Relaxed structures: Ta4Ir5P5

In Ta4Ir5P5 at 4 GPa, every Ir atom was replaced by Co or Rh. Each began in the structure of Ta4Ir5P5, and the atoms and the lattice relaxed at 4 GPa within its symmetry.

Ta4Co5P5 (I-4), at 4 GPa, relaxed in HSE06 (VASP):
{"group": "I-4", "cell": {"a": 8.536, "c": 5.448}, "sites": [["Co", "2a", 0, 0, 0], ["Co", "8g", 0.1032, 0.7052, 0.5032], ["P", "2d", 0, 0.5, 0.75], ["P", "8g", 0.097, 0.2092, 0.2518], ["Ta", "8g", 0.0987, 0.2018, 0.7501]]}

Ta4Co5P5 (I-4), at 4 GPa, relaxed in PBEsol (VASP):
{"group": "I-4", "cell": {"a": 8.544, "c": 5.457}, "sites": [["Co", "2a", 0, 0, 0], ["Co", "8g", 0.1032, 0.7049, 0.5032], ["P", "2d", 0, 0.5, 0.75], ["P", "8g", 0.0968, 0.2102, 0.2522], ["Ta", "8g", 0.0985, 0.2014, 0.7505]]}

Ta4Co5P5 (I-4), at 4 GPa, relaxed in r2SCAN (VASP):
{"group": "I-4", "cell": {"a": 8.579, "c": 5.478}, "sites": [["Co", "2a", 0, 0, 0], ["Co", "8g", 0.1035, 0.7055, 0.5038], ["P", "2d", 0, 0.5, 0.75], ["P", "8g", 0.097, 0.2097, 0.2522], ["Ta", "8g", 0.0985, 0.2015, 0.7504]]}

Ta4Rh5P5 (I-4), at 4 GPa, relaxed in HSE06 (VASP):
{"group": "I-4", "cell": {"a": 9.004, "c": 5.784}, "sites": [["P", "2d", 0, 0.5, 0.75], ["P", "8g", 0.0976, 0.2061, 0.2509], ["Rh", "2a", 0, 0, 0], ["Rh", "8g", 0.1037, 0.7076, 0.5046], ["Ta", "8g", 0.0995, 0.2022, 0.7505]]}

Ta4Rh5P5 (I-4), at 4 GPa, relaxed in PBEsol (VASP):
{"group": "I-4", "cell": {"a": 8.996, "c": 5.783}, "sites": [["P", "2d", 0, 0.5, 0.75], ["P", "8g", 0.0977, 0.2067, 0.2514], ["Rh", "2a", 0, 0, 0], ["Rh", "8g", 0.1032, 0.707, 0.5039], ["Ta", "8g", 0.0994, 0.2021, 0.751]]}

Ta4Rh5P5 (I-4), at 4 GPa, relaxed in r2SCAN (VASP):
{"group": "I-4", "cell": {"a": 9.046, "c": 5.816}, "sites": [["P", "2c", 0, 0.5, 0.25], ["P", "8g", 0.0975, 0.2066, 0.7511], ["Rh", "2b", 0, 0, 0.5], ["Rh", "8g", 0.1039, 0.7081, 0.0052], ["Ta", "8g", 0.0994, 0.202, 0.2508]]}
